Relaxed structures: In3NPAs

Hydrostatic pressure was applied to In3NPAs. The atoms and the lattice relaxed at each pressure.

In3NPAs (P3m1), relaxed in r2SCAN (our DFT code):
{"group": "P3m1", "cell": {"a": 4.005, "c": 9.939}, "sites": [["As", "1c", "2/3", "1/3", 0.4086], ["In", "1a", 0, 0, 0.025], ["In", "1b", "1/3", "2/3", 0.2971], ["In", "1c", "2/3", "1/3", 0.672], ["N", "1b", "1/3", "2/3", 0.0796], ["P", "1a", 0, 0, 0.7676]]}

In3NPAs (P3m1), relaxed in rMS-RPBEl (VASP):
{"group": "P3m1", "cell": {"a": 4.037, "c": 10.02}, "sites": [["As", "1c", "2/3", "1/3", 0.4087], ["In", "1a", 0, 0, 0.0254], ["In", "1b", "1/3", "2/3", 0.297], ["In", "1c", "2/3", "1/3", 0.6721], ["N", "1b", "1/3", "2/3", 0.0795], ["P", "1a", 0, 0, 0.7673]]}

In3NPAs (P3m1), at 1 GPa, relaxed in r2SCAN (our DFT code):
{"group": "P3m1", "cell": {"a": 3.985, "c": 9.904}, "sites": [["As", "1c", "2/3", "1/3", 0.4089], ["In", "1a", 0, 0, 0.0251], ["In", "1b", "1/3", "2/3", 0.2969], ["In", "1c", "2/3", "1/3", 0.672], ["N", "1b", "1/3", "2/3", 0.0792], ["P", "1a", 0, 0, 0.7679]]}

In3NPAs (P3m1), at 1 GPa, relaxed in PBEsol (our DFT code):
{"group": "P3m1", "cell": {"a": 3.96, "c": 9.902}, "sites": [["As", "1c", "2/3", "1/3", 0.4099], ["In", "1a", 0, 0, 0.0255], ["In", "1b", "1/3", "2/3", 0.2953], ["In", "1c", "2/3", "1/3", 0.6723], ["N", "1b", "1/3", "2/3", 0.0784], ["P", "1a", 0, 0, 0.7687]]}

In3NPAs (P3m1), at 1 GPa, relaxed in rMS-RPBEl (VASP):
{"group": "P3m1", "cell": {"a": 4.015, "c": 9.981}, "sites": [["As", "1c", "2/3", "1/3", 0.4091], ["In", "1a", 0, 0, 0.0254], ["In", "1b", "1/3", "2/3", 0.2968], ["In", "1c", "2/3", "1/3", 0.6721], ["N", "1b", "1/3", "2/3", 0.079], ["P", "1a", 0, 0, 0.7676]]}

In3NPAs (P3m1), at 2 GPa, relaxed in r2SCAN (our DFT code):
{"group": "P3m1", "cell": {"a": 3.967, "c": 9.87}, "sites": [["As", "1c", "2/3", "1/3", 0.4092], ["In", "1a", 0, 0, 0.0252], ["In", "1b", "1/3", "2/3", 0.2967], ["In", "1c", "2/3", "1/3", 0.6719], ["N", "1b", "1/3", "2/3", 0.0787], ["P", "1a", 0, 0, 0.7683]]}

In3NPAs (P3m1), at 2 GPa, relaxed in PBEsol (our DFT code):
{"group": "P3m1", "cell": {"a": 3.941, "c": 9.87}, "sites": [["As", "1c", "2/3", "1/3", 0.4102], ["In", "1a", 0, 0, 0.0256], ["In", "1b", "1/3", "2/3", 0.295], ["In", "1c", "2/3", "1/3", 0.6722], ["N", "1b", "1/3", "2/3", 0.0779], ["P", "1a", 0, 0, 0.769]]}

In3NPAs (P3m1), at 2 GPa, relaxed in rMS-RPBEl (VASP):
{"group": "P3m1", "cell": {"a": 3.994, "c": 9.945}, "sites": [["As", "1c", "2/3", "1/3", 0.4094], ["In", "1a", 0, 0, 0.0254], ["In", "1b", "1/3", "2/3", 0.2966], ["In", "1c", "2/3", "1/3", 0.672], ["N", "1b", "1/3", "2/3", 0.0786], ["P", "1a", 0, 0, 0.768]]}

In3NPAs (P3m1), at 4 GPa, relaxed in r2SCAN (our DFT code):
{"group": "P3m1", "cell": {"a": 3.934, "c": 9.81}, "sites": [["As", "1c", "2/3", "1/3", 0.4097], ["In", "1a", 0, 0, 0.0254], ["In", "1b", "1/3", "2/3", 0.2964], ["In", "1c", "2/3", "1/3", 0.6718], ["N", "1b", "1/3", "2/3", 0.078], ["P", "1a", 0, 0, 0.7689]]}

In3NPAs (P3m1), at 4 GPa, relaxed in PBEsol (our DFT code):
{"group": "P3m1", "cell": {"a": 3.906, "c": 9.812}, "sites": [["As", "1c", "2/3", "1/3", 0.4108], ["In", "1a", 0, 0, 0.0257], ["In", "1b", "1/3", "2/3", 0.2946], ["In", "1c", "2/3", "1/3", 0.6719], ["N", "1b", "1/3", "2/3", 0.0772], ["P", "1a", 0, 0, 0.7698]]}

In3NPAs (P3m1), at 4 GPa, relaxed in rMS-RPBEl (VASP):
{"group": "P3m1", "cell": {"a": 3.955, "c": 9.882}, "sites": [["As", "1c", "2/3", "1/3", 0.4101], ["In", "1a", 0, 0, 0.0255], ["In", "1b", "1/3", "2/3", 0.2961], ["In", "1c", "2/3", "1/3", 0.6719], ["N", "1b", "1/3", "2/3", 0.0777], ["P", "1a", 0, 0, 0.7688]]}
